Relaxed structures: PtNi3Ge2Si2

In PtNi3Ge2Si2, every Ni atom was replaced by Co, Ru, Pd or Ir. Each began in the structure of PtNi3Ge2Si2, and the atoms and the lattice relaxed within its symmetry.

PtNi3Ge2Si2 (Amm2), relaxed in PBEsol (CP2K):
{"group": "Amm2", "cell": {"a": 3.393, "b": 6.35, "c": 9.739}, "sites": [["Ge", "2a", 0, 0, 0.0762], ["Ge", "2a", 0, 0, 0.5894], ["Ni", "2a", 0, 0, 0.8314], ["Ni", "4e", 0.5, 0.2446, 0.6698], ["Pt", "2a", 0, 0, 0.3309], ["Si", "4e", 0.5, 0.2396, 0.9162]]}

PtIr3Ge2Si2 (Amm2), relaxed in PBEsol (CP2K):
{"group": "Amm2", "cell": {"a": 3.794, "b": 5.915, "c": 10.311}, "sites": [["Ge", "2a", 0, 0, 0.0815], ["Ge", "2a", 0, 0, 0.5843], ["Ir", "2a", 0, 0, 0.8397], ["Ir", "4e", 0.5, 0.2481, 0.662], ["Pt", "2a", 0, 0, 0.341], ["Si", "4e", 0.5, 0.2403, 0.9147]]}

PtIr3Ge2Si2 (Amm2), held on the lattice of PtNi3Ge2Si2, relaxed in PBE (our DFT code):
{"group": "Amm2", "cell": {"a": 3.359, "b": 6.525, "c": 9.762}, "sites": [["Ge", "2a", 0, 0, 0.0757], ["Ge", "2a", 0, 0, 0.5829], ["Ir", "2a", 0, 0, 0.8345], ["Ir", "4e", 0.5, 0.239, 0.1641], ["Pt", "2a", 0, 0, 0.341], ["Si", "4e", 0.5, 0.2417, 0.9189]]}
